Orthorhombic SbB2N3 from first principles

SbB2N3 was derived from AlB2N3 (Amm2; itself made from BN by substitution) by replacing Al by Sb.

VASP relaxed the cell in rev-vdW-DF2, with PBE PAW potentials (B, N, Sb), a 520 eV cutoff, Gaussian smearing of 0.1 eV.

Computing times, on virtual CPUs of a shared server
Method | k-points | One run
rev-vdW-DF2 (VASP) | 12×12×5 | 4.3 min on 2 CPUs
One run is the wall time to compute the 12-atom cell from scratch, at fixed geometry with those k-points, plus any analysis of its bands, orbitals and charges, which differs between methods.

An atom moved by 1.7 Å as the cell relaxed, so its bonds may not be those that it was built with. The cell's proportions changed by 45% as it relaxed. A machine-learned potential finds that this structure, once disturbed, distorts and gains at least 270 meV per atom. The density of states is a broadened average over interpolated bands, and can be 20% or more from the value at the Fermi level itself. The orbitals' densities at the program's own Fermi level add up to more than the rev-vdW-DF2 density of states. Two such values in three are over 10% too low, and some by half.

Formation energy (eV/atom): rev-vdW-DF2 gives −0.269
Volume per atom (Å³): rev-vdW-DF2 gives 10.70
Density of states within 0.4 eV of E_F (states/eV per atom): rev-vdW-DF2 gives 0.10

It has no band gap in rev-vdW-DF2, and the states at the Fermi level are mainly N p and Sb p.

data_SbB2N3
_symmetry_space_group_name_H-M 'Amm2'
_symmetry_Int_Tables_number 38
_cell_length_a 5.401
_cell_length_b 2.67
_cell_length_c 17.808
_cell_angle_alpha 90
_cell_angle_beta 90
_cell_angle_gamma 90
loop_
_atom_site_label
_atom_site_fract_x
_atom_site_fract_y
_atom_site_fract_z
B1 0 0 0.9616
B2 0 0 0.5834
B3 0.5 0 0.8669
B4 0.5 0 0.4877
N1 0 0 0.0434
N2 0.5 0 0.5678
N3 0 0 0.6651
N4 0.5 0 0.3281
N5 0 0 0.4235
N6 0.5 0 0.9487
Sb1 0.5 0 0.1518
Sb2 0 0 0.3054